Trigonal NbVN2 from first principles

The starting structure is that of NbN (P6_3mc), with 1/2 of the Nb replaced by V in one ordered arrangement.

Structure relaxed by PBEsol in the program Quantum ESPRESSO. Relaxed separately: the machine-learned potential MACE-MPA-0.

Computing times, on virtual CPUs of a shared server
Method | k-points | One run
PBEsol (Quantum ESPRESSO) | 14×14×7 | 74 s on 6 CPUs
MACE-MPA-0 | n/a | under 1 s on 1 CPU
One run is the wall time to compute the 4-atom cell from scratch, at fixed geometry with those k-points, plus any analysis of its bands, orbitals and charges, which differs between methods.

The density of states is a broadened average over interpolated bands, and can be 20% or more from the value at the Fermi level itself. The Fermi velocity is from interpolated bands, which at times puts it 10 to 20% too low.

The crystal is trigonal, P3m1 (No. 156), with a = 3.069 Å, c = 5.690 Å. Its sites are N 1b (1/3, 2/3, 0.386), 1c (2/3, 1/3, 0.835); V 1c (2/3, 1/3, 0.515); Nb 1b (1/3, 2/3, 0.034).

Formation energy (eV/atom): PBEsol gives −0.954, MACE-MPA-0 gives −0.851
Volume per atom (Å³): PBEsol gives 11.61, MACE-MPA-0 gives 11.86
Bulk modulus (GPa): MACE-MPA-0 gives 177
Density of states at E_F (states/eV per atom): PBEsol gives 0.53
Highest phonon at Γ (cm⁻¹): MACE-MPA-0 gives 488
Mean Fermi velocity (10⁵ m/s): PBEsol gives 2.7

It has no band gap in PBEsol, and the states at the Fermi level are mainly V d and Nb d.

At 0 K, PBEsol in the program VASP finds no imaginary vibration at the zone centre.